Sb8Te11S (Pm)

Sb8Te11S was modelled from Sb2S3 (Pnma) by replacing 91.7% of the S by Te in an ordered pattern.

Structure relaxed by r2SCAN+D3(BJ) in our DFT code. Also run on that structure: the hybrid HSE06+D3(BJ) (VASP). Relaxed separately: rVV10 (our DFT code).

Computing times, on virtual CPUs of a shared Intel Xeon server
Method | k-points | One run
r2SCAN+D3(BJ) (our DFT code) | 2×5×2 | 2.1 min on 6 CPUs
rVV10 (our DFT code) | 2×5×2 | 2.4 min on 4 CPUs
HSE06+D3(BJ) (VASP) | 1×3×1 | not given
One run is the wall time to compute the 20-atom cell from scratch, at fixed geometry with those k-points, plus any analysis of its bands, orbitals and charges, which differs between methods.

Spin-orbit coupling is left out of the properties listed below, though the crystal holds Sb and Te. The formation energy's elemental references include the S8 molecule.

Property | r2SCAN+D3(BJ) | HSE06+D3(BJ) | rVV10
Band gap (eV) | 0.53 | 0.72 | 0.31
Formation energy (eV/atom) | −0.115 | n/a | −0.095
Volume per atom (Å³) | 33.08 | n/a | 34.47
Harmonic-mean electron mass (m_e) | 0.245 | n/a | n/a

In r2SCAN+D3(BJ) the gap is indirect; the valence edge is mainly Te p.

At 0 K, r2SCAN+D3(BJ) finds it unstable, with imaginary vibration at the zone centre (down to 30i cm⁻¹). Its r2SCAN+D3(BJ) energy of mixing from Sb2S3 and Sb2Te3 in the Pnma structure is +7 meV/atom.

The crystal is monoclinic (Pm). Its primitive cell in POSCAR format:
Sb8Te11S
1.0
13.0274 0 0.0751
0 4.2114 0
0.0724 0 12.0609
Te S Sb
11 1 8
Direct
0.0547 0.25 0.6447
0.9419 0.75 0.3648
0.4386 0.75 0.1414
0.5621 0.25 0.8712
0.214 0.25 0.3032
0.7819 0.75 0.7034
0.2954 0.75 0.7985
0.3762 0.25 0.5425
0.6413 0.75 0.4416
0.1304 0.75 0.0449
0.8649 0.25 0.9649
0.6893 0.25 0.1822
0.0278 0.25 0.1698
0.9664 0.75 0.8389
0.4804 0.75 0.6579
0.5401 0.25 0.3175
0.3603 0.25 0.9569
0.6374 0.75 0.0483
0.1381 0.75 0.4585
0.8589 0.25 0.5487